Crystal record: Li2Ba2SbBi (P-6m2)

The starting structure is a calculated one from the Open Quantum Materials Database.

How was it computed?
The geometry is from HSE06 (our DFT code, 420 eV cutoff) under symmetry constraints. Single-point runs followed with r2SCAN+D4 (VASP). Values from r2SCAN (our DFT code) and the machine-learned potential PET-OMat-S follow a separate relaxation.

Computing times, on virtual CPUs of a shared AMD EPYC server
Method | k-points | One run
HSE06 (our DFT code) | 6×6×3 | 46 s on 2 CPUs
HSE06 (VASP) | 3×3×2 | not given
r2SCAN (our DFT code) | 6×6×3 | 37 s on 1 CPU
r2SCAN+D4 (VASP) | 6×6×3 | not given
TASK (VASP) | 6×6×3 | not given
PET-OMat-S | n/a | under 1 s on 1 CPU
One run is the wall time to compute the 6-atom cell from scratch, at fixed geometry with those k-points, plus any analysis of its bands, orbitals and charges, which differs between methods. Semilocal runs correct the energies, forces and stresses of HSE06 (VASP) for a coarse k-mesh, and a single run's time leaves them out.

Spin-orbit coupling is left out of the properties listed below, though the crystal holds Bi and Sb.

What does the calculation predict?
Property | HSE06 | r2SCAN | PET-OMat-S | r2SCAN+D4
Band gap (eV) | 1.18 | 1.03 | n/a | 1.00
Formation energy (eV/atom) | −1.053 | −1.091 | −0.876 | n/a
Volume per atom (Å³) | 32.55 | 32.87 | 33.24 | n/a
Bulk modulus (GPa) | n/a | n/a | 27 | n/a
Harmonic-mean electron mass (m_e) | n/a | 0.365 | n/a | 0.360
Harmonic-mean hole mass (m_e) | n/a | 0.25 | n/a | 0.25

In HSE06 the gap is indirect; the valence edge is mainly Bi p and Sb p. TASK in the program VASP disagrees on the band gap, giving 1.81 eV. Local-orbital LDA in the program SIESTA disagrees on the band gap, giving 0.41 eV.

What is known of its stability?
At 0 K, PBEsol in our DFT code finds no imaginary vibration at the zone centre.

Where are the atoms?
The crystal is hexagonal (P-6m2). Its primitive cell in extended XYZ format, in Å:
6
Lattice="4.9503 0 0 -2.4752 4.2871 0 0 0 9.2032" pbc="T T T"
Li 0 0 0
Li 0 2.858 4.602
Sb 0 2.858 0
Ba 2.475 1.429 2.275
Ba 2.475 1.429 6.929
Bi 0 0 4.602